Relaxed structures: MgCd2ZnTe4

Superlattices of MgCd2ZnTe4 and MgPb2ZnTe4 were built with (001) interfaces. Each has n planes of Cd and then n of Pb, and n was varied. Indices refer to the conventional cell of the ordered crystal (Cm). Each stands free: its atoms and lattice relaxed, so the two kinds of layer share one in-plane lattice. The two pure crystals are given unstrained, in the same structure.

MgCdPbZnTe4 (Cm), 2 + 2 superlattice, relaxed in PBE (VASP):
{"group": "Cm", "cell": {"a": 15.947, "b": 4.605, "c": 15.436, "beta": 93.5}, "sites": [["Cd", "2a", 0.0156, 0.5, 0.759], ["Cd", "2a", 0.4784, 0.5, 0.0091], ["Mg", "2a", 0.2451, 0, 0.3626], ["Mg", "2a", 0.2524, 0, 0.8617], ["Pb", "2a", 0.0073, 0, 0.5419], ["Pb", "2a", 0.4662, 0, 0.2773], ["Te", "2a", 0.0458, 0.5, 0.1008], ["Te", "2a", 0.0712, 0, 0.8541], ["Te", "2a", 0.0714, 0, 0.3626], ["Te", "2a", 0.118, 0.5, 0.6119], ["Te", "2a", 0.2713, 0, 0.1849], ["Te", "2a", 0.3004, 0.5, 0.9586], ["Te", "2a", 0.3148, 0.5, 0.443], ["Te", "2a", 0.3374, 0, 0.7006], ["Zn", "2a", 0.2176, 0.5, 0.1094], ["Zn", "2a", 0.2872, 0.5, 0.6124]]}
